Relaxed structures: CuBiO2

In CuBiO2, a fraction x of the Cu atoms was replaced by Ag. Every composition used one cell of 8 atoms with 2 of these sites, and the atoms and the lattice relaxed.

CuBiO2 (C2/m), relaxed in PBEsol+U (VASP):
{"group": "C2/m", "cell": {"a": 11.425, "b": 3.6, "c": 6.623, "beta": 99.46}, "sites": [["Bi", "4i", 0.2399, 0, 0.7405], ["Cu", "2a", 0, 0, 0], ["Cu", "2d", 0, 0.5, 0.5], ["O", "4i", 0.1549, 0, 0.1112], ["O", "4i", 0.1574, 0.5, 0.5134]]}

CuBiO2 (C2/m), relaxed in r2SCAN+rVV10 (our DFT code):
{"group": "C2/m", "cell": {"a": 11.352, "b": 3.572, "c": 6.721, "beta": 99.21}, "sites": [["Bi", "4i", 0.2406, 0, 0.7379], ["Cu", "2a", 0, 0, 0], ["Cu", "2d", 0, 0.5, 0.5], ["O", "4i", 0.1532, 0, 0.1255], ["O", "4i", 0.1586, 0.5, 0.5087]]}

CuBiO2 (C2/m), relaxed in OFR2 (VASP):
{"group": "C2/m", "cell": {"a": 11.38, "b": 3.593, "c": 6.681, "beta": 99.43}, "sites": [["Bi", "4i", 0.2396, 0, 0.7394], ["Cu", "2a", 0, 0, 0], ["Cu", "2d", 0, 0.5, 0.5], ["O", "4i", 0.1549, 0, 0.1177], ["O", "4i", 0.1585, 0.5, 0.5107]]}

CuBiO2 (C2/m), relaxed in PBEsol0 (our DFT code):
{"group": "C2/m", "cell": {"a": 11.36, "b": 3.547, "c": 6.776, "beta": 99.12}, "sites": [["Bi", "4i", 0.2471, 0, 0.7348], ["Cu", "2a", 0, 0, 0], ["Cu", "2d", 0, 0.5, 0.5], ["O", "4i", 0.1497, 0, 0.1358], ["O", "4i", 0.1589, 0.5, 0.5105]]}

CuBiO2 (C2/m), relaxed in LDA (CP2K):
{"group": "C2/m", "cell": {"a": 11.3, "b": 3.614, "c": 6.618, "beta": 99.58}, "sites": [["Bi", "4i", 0.238, 0, 0.7407], ["Cu", "2a", 0, 0, 0], ["Cu", "2d", 0, 0.5, 0.5], ["O", "4i", 0.1567, 0, 0.1091], ["O", "4i", 0.1587, 0.5, 0.5144]]}

CuAgBi2O4 (C2/m), relaxed in PBEsol (our DFT code) (doubtful: two programs disagree under PBEsol):
{"group": "C2/m", "cell": {"a": 11.57, "b": 3.58, "c": 6.672, "beta": 96.28}, "sites": [["Ag", "2a", 0, 0, 0], ["Bi", "4i", 0.233, 0, 0.7373], ["Cu", "2d", 0, 0.5, 0.5], ["O", "4i", 0.1553, 0.5, 0.5068], ["O", "4i", 0.169, 0, 0.1234]]}

CuAgBi2O4 (C2/m), relaxed in r2SCAN (our DFT code) (doubtful: two programs disagree under PBEsol):
{"group": "C2/m", "cell": {"a": 11.598, "b": 3.561, "c": 6.809, "beta": 95.7}, "sites": [["Ag", "2a", 0, 0, 0], ["Bi", "4i", 0.2359, 0, 0.7345], ["Cu", "2d", 0, 0.5, 0.5], ["O", "4i", 0.1557, 0.5, 0.5046], ["O", "4i", 0.1678, 0, 0.1333]]}

CuAgBi2O4 (C2/m), relaxed in PBEsol+U (VASP):
{"group": "C2/m", "cell": {"a": 11.594, "b": 3.58, "c": 6.639, "beta": 95.97}, "sites": [["Ag", "2a", 0, 0, 0], ["Bi", "4i", 0.2327, 0, 0.7374], ["Cu", "2d", 0, 0.5, 0.5], ["O", "4i", 0.1553, 0.5, 0.5103], ["O", "4i", 0.1681, 0, 0.1228]]}

CuAgBi2O4 (C2/m), relaxed in r2SCAN+rVV10 (our DFT code):
{"group": "C2/m", "cell": {"a": 11.545, "b": 3.537, "c": 6.736, "beta": 95.51}, "sites": [["Ag", "2a", 0, 0, 0], ["Bi", "4i", 0.2329, 0, 0.7359], ["Cu", "2d", 0, 0.5, 0.5], ["O", "4i", 0.1559, 0.5, 0.5036], ["O", "4i", 0.1687, 0, 0.1318]]}

CuAgBi2O4 (C2/m), relaxed in OFR2 (VASP):
{"group": "C2/m", "cell": {"a": 11.581, "b": 3.564, "c": 6.694, "beta": 96.0}, "sites": [["Ag", "2a", 0, 0, 0], ["Bi", "4i", 0.2329, 0, 0.7371], ["Cu", "2d", 0, 0.5, 0.5], ["O", "4i", 0.1558, 0.5, 0.5062], ["O", "4i", 0.1687, 0, 0.1261]]}

CuAgBi2O4 (C2/m), relaxed in PBEsol0 (our DFT code):
{"group": "C2/m", "cell": {"a": 11.499, "b": 3.52, "c": 6.788, "beta": 95.48}, "sites": [["Ag", "2a", 0, 0, 0], ["Bi", "4i", 0.2382, 0, 0.7329], ["Cu", "2d", 0, 0.5, 0.5], ["O", "4i", 0.1567, 0.5, 0.506], ["O", "4i", 0.1653, 0, 0.1389]]}

CuAgBi2O4 (C2/m), relaxed in LDA (CP2K):
{"group": "C2/m", "cell": {"a": 11.492, "b": 3.572, "c": 6.645, "beta": 95.93}, "sites": [["Ag", "2a", 0, 0, 0], ["Bi", "4i", 0.2318, 0, 0.7379], ["Cu", "2d", 0, 0.5, 0.5], ["O", "4i", 0.1561, 0.5, 0.5108], ["O", "4i", 0.1689, 0, 0.1229]]}

AgBiO2 (C2/m), relaxed in r2SCAN+rVV10 (our DFT code):
{"group": "C2/m", "cell": {"a": 12.401, "b": 3.496, "c": 6.683, "beta": 96.99}, "sites": [["Ag", "2a", 0, 0, 0], ["Ag", "2d", 0, 0.5, 0.5], ["Bi", "4i", 0.2421, 0, 0.738], ["O", "4i", 0.159, 0, 0.1336], ["O", "4i", 0.1651, 0.5, 0.5114]]}

AgBiO2 (C2/m), relaxed in PBEsol0 (our DFT code):
{"group": "C2/m", "cell": {"a": 12.348, "b": 3.49, "c": 6.751, "beta": 97.41}, "sites": [["Ag", "2a", 0, 0, 0], ["Ag", "2d", 0, 0.5, 0.5], ["Bi", "4i", 0.2473, 0, 0.7345], ["O", "4i", 0.1561, 0, 0.1417], ["O", "4i", 0.1652, 0.5, 0.5126]]}
